Tetragonal CoIr2NiAl4 from first principles

This crystal was built from CoPt2NiAl4 (I4mm; itself made from NiAl by substitution) by replacing Pt by Ir.

The geometry is from PBEsol (VASP, 450 eV cutoff) under symmetry constraints. Values from the machine-learned potential SevenNet-l3i5 follow a separate relaxation.

Computing times, on virtual CPUs of a shared Intel Xeon server
Method | k-points | One run
PBEsol (VASP) | 9×9×9 | 95 s on 1 CPU
r2SCAN+rVV10 (VASP) | 9×9×9 | 6.8 min on 1 CPU
SevenNet-l3i5 | n/a | under 1 s on 1 CPU
One run is the wall time to compute the 8-atom cell from scratch, at fixed geometry with those k-points, plus any analysis of its bands, orbitals and charges, which differs between methods.

The properties listed below are for a state with no moment on Co or Ni. The density of states is a broadened average over interpolated bands, and can be 20% or more from the value at the Fermi level itself.

data_CoIr2NiAl4
_symmetry_space_group_name_H-M 'I4mm'
_symmetry_Int_Tables_number 107
_cell_length_a 4.039
_cell_length_b 4.039
_cell_length_c 12.382
_cell_angle_alpha 90
_cell_angle_beta 90
_cell_angle_gamma 90
loop_
_atom_site_label
_atom_site_fract_x
_atom_site_fract_y
_atom_site_fract_z
Al1 0 0.5 0.3735
Al2 0 0.5 0.1268
Co1 0 0 0.2475
Ni1 0 0 0.4999
Ir1 0 0 0.001
Ir2 0 0 0.7509

At 0 K, SevenNet-l3i5 finds no imaginary vibration in a supercell of 64 atoms.

Property | Method and value
Formation energy (eV/atom) | PBEsol gives −0.779, SevenNet-l3i5 gives −0.816
Volume per atom (Å³) | PBEsol gives 12.62, SevenNet-l3i5 gives 12.99
Bulk modulus (GPa) | SevenNet-l3i5 gives 208
Density of states at E_F (states/eV per atom) | PBEsol gives 0.38

It has no band gap in PBEsol, and the states at the Fermi level are mainly Co d, Ir d and Ni d.